Relaxed structures: Co3Pt2Cu3

Biaxial strain was applied to Co3Pt2Cu3 in the (001) plane. Positive strain is tensile. The atoms and the rest of the lattice relaxed, so that the only stress is the imposed one.

Co3Pt2Cu3 (P4mm), -1% biaxial strain in the (001) plane, spin-polarized, relaxed in PBEsol (VASP):
{"group": "P4mm", "cell": {"a": 3.609, "c": 7.355}, "sites": [["Co", "1b", 0.5, 0.5, 0.5196], ["Co", "2c", 0, 0.5, 0.7431], ["Cu", "1b", 0.5, 0.5, 0.9965], ["Cu", "2c", 0, 0.5, 0.2509], ["Pt", "1a", 0, 0, 0.5018], ["Pt", "1a", 0, 0, 0.9942]]}

Co3Pt2Cu3 (P4mm), -2% biaxial strain in the (001) plane, spin-polarized, relaxed in PBEsol (VASP):
{"group": "P4mm", "cell": {"a": 3.572, "c": 7.445}, "sites": [["Co", "1b", 0.5, 0.5, 0.5191], ["Co", "2c", 0, 0.5, 0.7434], ["Cu", "1b", 0.5, 0.5, 0.9966], ["Cu", "2c", 0, 0.5, 0.2509], ["Pt", "1a", 0, 0, 0.5018], ["Pt", "1a", 0, 0, 0.9938]]}

Co3Pt2Cu3 (P4mm), -3% biaxial strain in the (001) plane, spin-polarized, relaxed in PBEsol (VASP):
{"group": "P4mm", "cell": {"a": 3.536, "c": 7.535}, "sites": [["Co", "1b", 0.5, 0.5, 0.519], ["Co", "2c", 0, 0.5, 0.7437], ["Cu", "1b", 0.5, 0.5, 0.997], ["Cu", "2c", 0, 0.5, 0.2508], ["Pt", "1a", 0, 0, 0.5016], ["Pt", "1a", 0, 0, 0.9933]]}

Co3Pt2Cu3 (P4mm), -3% biaxial strain in the (001) plane, other dimensions held, spin-polarized, relaxed in PBEsol (VASP):
{"group": "P4mm", "cell": {"a": 3.536, "c": 7.262}, "sites": [["Co", "1b", 0.5, 0.5, 0.5163], ["Co", "2c", 0, 0.5, 0.7441], ["Cu", "1b", 0.5, 0.5, 0.9972], ["Cu", "2c", 0, 0.5, 0.2509], ["Pt", "1a", 0, 0, 0.5015], ["Pt", "1a", 0, 0, 0.9949]]}
